Computed properties of LuScAl2O6 (Fm-3m)

This crystal was derived from LaYAl2O6 (Fm-3m; itself made from LaAlO3 by substitution) by replacing La by Lu, then replacing Y by Sc.

How was it computed?
PBEsol: plane-wave DFT (VASP), gave the structure
MACE-MPA-0: machine-learned potential, relaxed for itself
r2SCAN: meta-GGA DFT (GPAW), relaxed for itself

Computing times, on virtual CPUs of a shared server
Method | k-points | One run
PBEsol (VASP) | 6×6×6 | not given
r2SCAN (GPAW) | 6×6×6 | 4 min on 8 CPUs
MACE-MPA-0 | n/a | under 1 s on 1 CPU
One run is the wall time to compute the 10-atom cell from scratch, at fixed geometry with those k-points, plus any analysis of its bands, orbitals and charges, which differs between methods.

A machine-learned potential finds that this structure, once disturbed, distorts and gains at least 277 meV per atom. PBEsol (VASP): With the Lu_3 pseudopotential, Lu's bonds to O and F come out up to about 1% shorter than in all-electron runs with the same functional, and volumes up to 4% smaller.

What does the calculation predict?
Property | Method and value
Band gap (eV) | PBEsol gives 1.79, r2SCAN gives 2.13
Formation energy (eV/atom) | PBEsol gives −3.133, MACE-MPA-0 gives −3.155, r2SCAN gives −3.243
Volume per atom (Å³) | PBEsol gives 9.53, MACE-MPA-0 gives 9.70, r2SCAN gives 9.66
Bulk modulus (GPa) | PBEsol gives 220, MACE-MPA-0 gives 208
Harmonic-mean electron mass (m_e) | PBEsol gives 0.637

In PBEsol the gap is direct; the valence edge is mainly O p; the conduction edge is mainly Sc d.

What is known of its stability?
At 0 K, PBEsol finds it unstable, with imaginary vibration at the zone centre (down to 363i cm⁻¹).

Where are the atoms?
data_LuScAl2O6
_symmetry_space_group_name_H-M 'Fm-3m'
_symmetry_Int_Tables_number 225
_cell_length_a 7.25
_cell_length_b 7.25
_cell_length_c 7.25
_cell_angle_alpha 90
_cell_angle_beta 90
_cell_angle_gamma 90
loop_
_atom_site_label
_atom_site_fract_x
_atom_site_fract_y
_atom_site_fract_z
O1 0 0.25 0.25
Al1 0.25 0.25 0.25
Sc1 0 0 0
Lu1 0 0 0.5